Orthorhombic La2TiMn3B4 from first principles

La2TiMn3B4 was built from LaMn2B2 (I4/mmm) by replacing 25% of the Mn by Ti in an ordered pattern.

Quantum ESPRESSO relaxed the cell in PBEsol, with GBRV 1.5 ultrasoft PBEsol pseudopotentials, cutoffs of 40 Ry for the orbitals and 320 Ry for the density, and Gaussian smearing of 0.1 eV. A copy was also relaxed with the machine-learned potential MACE-MPA-0.

Computing times, on virtual CPUs of a shared Intel Xeon server
Method | k-points | One run
PBEsol (Quantum ESPRESSO) | 6×7×7 | 8.3 min on 8 CPUs
r2SCAN (VASP) | 6×7×7 | not given
MACE-MPA-0 | n/a | under 1 s on 1 CPU
PBEsol+DMFT (w2dynamics) | 8×8×8 | not given
One run is the wall time to compute the 10-atom cell from scratch, at fixed geometry with those k-points, plus any analysis of its bands, orbitals and charges, which differs between methods. DMFT's k-points and times are for primitive cells, which can have fewer atoms, and one run covers its bands and all the iterations of its loop.

The formation energy's elemental references include antiferromagnetic fcc Mn. The density of states is a broadened average over interpolated bands, and can be 20% or more from the value at the Fermi level itself. The spins were started parallel, and another order may lie lower.

{"space_group": "C222 (No. 21)", "abc_angstrom": [5.017, 11.092, 5.027], "angles": [90, 90, 90], "sites": [["B", "8l", 0.2305, 0.1022, 0.2703], ["Ti", "2b", 0, 0.5, 0], ["Mn", "2d", 0, 0, 0.5], ["Mn", "2a", 0, 0, 0], ["Mn", "2c", 0, 0.5, 0.5], ["La", "4k", 0.25, 0.25, 0.7492]]}

At 0 K, MACE-MPA-0 finds no imaginary vibration in a supercell of 80 atoms.

Property | Method and value
Formation energy (eV/atom) | PBEsol gives −0.240, MACE-MPA-0 gives −0.269
Spin moment per atom (μB) | PBEsol gives 0.20
Volume per atom (Å³) | PBEsol gives 13.99, MACE-MPA-0 gives 14.33
Bulk modulus (GPa) | MACE-MPA-0 gives 94
Density of states within 0.4 eV of E_F (states/eV per atom) | PBEsol gives 0.72

It has no band gap in PBEsol. Dynamical mean-field theory (PBEsol+DMFT in w2dynamics; U = 6 eV and J = 0.76 eV on Mn d; U = 3.7 eV and J = 0.57 eV on Ti d; no 4f states) describes the paramagnet at 600 K. Such results depend on U and J. The paramagnet is a metal whose quasiparticles are damped, so its mass enhancement is rough. It has a mass enhancement of 1.6 and unscreened d moments of up to 0.8 μB.